Computed properties of SrTi3O6 (R32)

The starting structure is that of LaAlO3 (R-3c), with Al replaced by Ti and La replaced by equal parts of Sr and Ti in one ordered arrangement.

We optimised the atoms and lattice with plane-wave PBEsol in Quantum ESPRESSO, keeping the symmetry. For comparison we relaxed it with the machine-learned potential MACE-MPA-0 and TPSS (VASP).

Computing times, on virtual CPUs of a shared server
Method | k-points | One run
PBEsol (Quantum ESPRESSO) | 8×8×8 | 2.7 min on 8 CPUs
TPSS (VASP) | 8×8×8 | not given
MACE-MPA-0 | n/a | under 1 s on 1 CPU
One run is the wall time to compute the 10-atom cell from scratch, at fixed geometry with those k-points, plus any analysis of its bands, orbitals and charges, which differs between methods.

A machine-learned potential finds that this structure, once disturbed, distorts and gains at least 78 meV per atom. PBEsol often misses the gap of magnetic compounds like this one. The density of states is a broadened average over interpolated bands, and can be 20% or more from the value at the Fermi level itself. The spins were started parallel, and another order may lie lower.

The crystal is trigonal (R32). Its primitive cell in fractional coordinates:
a, b, c = 5.427, 5.427, 5.427 Å; α, β, γ = 59.35°, 59.35°, 59.35°
O 0.6317 0 0.3683
O 0 0.3683 0.6317
O 0.3683 0.6317 0
O 0.942 0.5 0.058
O 0.058 0.942 0.5
O 0.5 0.058 0.942
Ti 0.7526 0.7526 0.7526
Ti 0.2474 0.2474 0.2474
Ti 0 0 0
Sr 0.5 0.5 0.5

At 0 K, MACE-MPA-0 finds it unstable, with imaginary vibration at the zone centre (down to 264i cm⁻¹).

Property | Method and value
Formation energy (eV/atom) | PBEsol gives −2.948, MACE-MPA-0 gives −2.985
Spin moment per atom (μB) | PBEsol gives 0.20, TPSS gives 0.20
Volume per atom (Å³) | PBEsol gives 11.14, MACE-MPA-0 gives 11.56, TPSS gives 11.44
Density of states at E_F (states/eV per atom) | PBEsol gives 0.52, TPSS gives 0.45

It has no band gap in PBEsol, and the states at the Fermi level are mainly Ti d.